Relaxed structures: AgCNS

The amount of W in AgCNS was varied, by putting it in place of one Ag atom in cells of 32 and 16 atoms. In each cell the atoms and the lattice relaxed.

AgCNS (Pnnm), relaxed in HSE12 (our DFT code):
{"group": "Pnnm", "cell": {"a": 7.174, "b": 11.441, "c": 4.277}, "sites": [["Ag", "4g", 0.1986, 0.1576, 0], ["C", "4g", 0.1659, 0.3791, 0.5], ["N", "4g", 0.2429, 0.4678, 0.5], ["S", "4g", 0.0553, 0.252, 0.5]]}

W substituting for Ag in AgCNS (Pnnm), 12.5% W, spin-polarized, relaxed in PBEsol (our DFT code):
32
Lattice="-7.2131 -0.1237 -4.0394 7.2131 0.1237 -4.0394 -0.2032 -10.8683 0" pbc="T T T"
Ag 2.216 -3.98 -6.577
S -0.265 -2.784 -5.986
S 0.237 -8.374 -5.887
C 1.053 -6.921 -5.891
N 1.646 -5.9 -5.914
C -1.125 -4.201 -5.854
N -1.732 -5.202 -5.788
Ag -3.157 -6.72 -5.598
N -2.268 -10.446 -4.039
C -2.971 -9.508 -4.039
W -6.387 -9.269 -4.039
Ag 1.758 -9.334 -4.039
N 6.051 -9.31 -4.039
C 4.995 -8.758 -4.039
S -4.181 -8.319 -4.039
S 3.676 -7.775 -4.039
S 3.274 -3.122 -4.039
S -3.889 -2.573 -4.039
Ag 5.631 -2.33 -4.039
Ag -1.357 -1.571 -4.039
C 2.592 -1.621 -4.039
C -4.686 -1.127 -4.039
N 2.076 -0.567 -4.039
N -5.313 -0.1 -4.039
Ag -3.157 -6.72 -2.481
N -1.732 -5.202 -2.291
S 0.237 -8.374 -2.192
C 1.053 -6.921 -2.188
N 1.646 -5.9 -2.165
C -1.125 -4.201 -2.225
S -0.265 -2.784 -2.093
Ag 2.216 -3.98 -1.502

W substituting for Ag in AgCNS (Pnnm), 25% W, relaxed in PBEsol (our DFT code):
16
Lattice="0 0 3.6146 6.4029 -0.4952 0 -0.7695 11.3236 0" pbc="T T T"
C 3.665 0.443 0
N 4.954 0.433 0
W 0.406 1.249 0
S 2.755 1.991 0
S 2.647 9.041 0
Ag 5.148 9.348 0
C 1.964 10.65 0
N 0.678 10.966 0
S -0.004 2.816 1.807
Ag 3.831 3.253 1.807
C 0.837 4.313 1.807
N 4.382 5.252 1.807
N 1.357 5.363 1.807
C 4.926 6.292 1.807
Ag 1.762 7.524 1.807
S 5.76 7.695 1.807

W substituting for Ag in AgCNS (Pnnm), 25% W, relaxed in r2SCAN (VASP):
16
Lattice="0 0 3.6284 6.4293 -0.3933 0 -0.5861 11.4058 0" pbc="T T T"
C 3.687 0.522 0
N 4.98 0.52 0
W 0.401 1.274 0
S 2.765 2.058 0
S 2.86 9.193 0
Ag 5.378 9.483 0
C 2.177 10.796 0
N 0.884 11.086 0
S -0.022 2.85 1.814
Ag 3.808 3.44 1.814
C 0.835 4.319 1.814
N 1.423 5.329 1.814
N 4.419 5.474 1.814
C 5.072 6.45 1.814
Ag 2.063 7.539 1.814
S -0.414 8.162 1.814
